Computed properties of CeOS (F-43m)

The starting structure is that of CeO2 (Fm-3m), with 1/2 of the O replaced by S in one ordered arrangement.

Method
We optimised the atoms and lattice with plane-wave PBEsol in VASP, keeping the symmetry. We then ran the hybrid HSE06 (our DFT code) and r2SCAN (GPAW) on the result. For comparison we relaxed it with the machine-learned potential SevenNet-0.

Computing times, on virtual CPUs of a shared Intel Xeon (Granite Rapids) server
Method | k-points | One run
PBEsol (VASP) | 8×8×8 | not given
r2SCAN (GPAW) | 8×8×8 | 2.6 min on 1 CPU
HSE06 (our DFT code) | 5×5×5 | not given
SevenNet-0 | n/a | under 1 s on 1 CPU
One run is the wall time to compute the 3-atom cell from scratch, at fixed geometry with those k-points, plus any analysis of its bands, orbitals and charges, which differs between methods.

A machine-learned potential finds that this structure, once disturbed, distorts and gains at least 376 meV per atom. The HSE06 k-mesh misses a band edge, which was reached by a step of 0.15 eV along the PBEsol bands. The formation energy's elemental references include the S8 molecule. In PBEsol, the valence edge lies off the points of symmetry and was only roughly located, which at times puts the hole mass 10% or more off.

Structure
The crystal is cubic (F-43m). Its primitive cell in fractional coordinates:
a, b, c = 4.254, 4.254, 4.254 Å; α, β, γ = 60°, 60°, 60°
O 0.25 0.25 0.25
S 0.75 0.75 0.75
Ce 0 0 0

Ce has 4 O at 2.60 and 4 S at 2.60 Å.

Stability
At 0 K, PBEsol finds it unstable against strain.

Properties
Property | Method and value
Band gap (eV) | PBEsol gives 1.18, HSE06 gives 2.29, r2SCAN gives 1.37
Formation energy (eV/atom) | PBEsol gives −2.202, SevenNet-0 gives −2.244
Volume per atom (Å³) | PBEsol gives 18.14, SevenNet-0 gives 18.47
Harmonic-mean hole mass (m_e) | PBEsol gives 1.18
Highest TO phonon at Γ (cm⁻¹) | PBEsol gives 325, SevenNet-0 gives 294

In PBEsol the gap is indirect; the valence edge is mainly O p and S p; the conduction edge is mainly Ce f.